Orthorhombic HfZrNi2Ge2 from first principles

This crystal was modelled from HfNiGe (Pnma) by replacing 50% of the Hf by Zr in an ordered pattern.

How was it computed?
VASP relaxed the cell in r2SCAN, with PBE PAW potentials (Ni, Ge_d, Zr_sv, Hf_pv), a 500 eV cutoff, Gaussian smearing of 0.1 eV. That geometry also served for the hybrid HSE06 (VASP). A copy was also relaxed with PBEsol (VASP) and the machine-learned potential PET-OMat-S.

Computing times, on virtual CPUs of a shared Intel Xeon server
Method | k-points | One run
r2SCAN (VASP) | 5×8×4 | 4.5 min on 16 CPUs
PBEsol (VASP) | 5×8×4 | 2.5 min on 8 CPUs
HSE06 (VASP) | 6×8×4 | 2.2 h on 16 CPUs
PET-OMat-S | n/a | under 1 s on 1 CPU
One run is the wall time to compute the 12-atom cell from scratch, at fixed geometry with those k-points, plus any analysis of its bands, orbitals and charges, which differs between methods. HSE06 (VASP) takes its exact exchange from every second k-point along each axis.

The properties listed below are for a state with no moment on Ni. HSE06 tends to make a metal's bands too wide and its moments too large, so a GGA is often nearer to measurement. The density of states is a broadened average over interpolated bands, and can be 20% or more from the value at the Fermi level itself.

Where are the atoms?
The crystal is orthorhombic (Pmn21). Its primitive cell in extended XYZ format, in Å:
12
Lattice="6.5203 0 0 0 3.8626 0 0 0 7.2927" pbc="T T T"
Ni 4.17 0.966 0.448
Ni 2.35 2.897 6.828
Ni 5.611 2.897 4.095
Ni 0.91 0.966 3.182
Ge 5.003 0.966 2.822
Ge 1.533 2.897 4.48
Ge 4.777 2.897 6.468
Ge 1.727 0.966 0.833
Hf 3.375 0.966 5.044
Hf 6.406 2.897 1.398
Zr 3.148 2.897 2.256
Zr 0.112 0.966 5.902

What is known of its stability?
At 0 K, PET-OMat-S finds no imaginary vibration in a supercell of 48 atoms.

What does the calculation predict?
Property | r2SCAN | HSE06 | PBEsol | PET-OMat-S
Formation energy (eV/atom) | −0.807 | n/a | −0.838 | −0.756
Volume per atom (Å³) | 15.31 | n/a | 15.06 | 15.54
Bulk modulus (GPa) | n/a | n/a | n/a | 150
Density of states within 0.4 eV of E_F (states/eV per atom) | 0.39 | 0.20 | 0.44 | n/a

It has no band gap in r2SCAN. It has none in HSE06 either.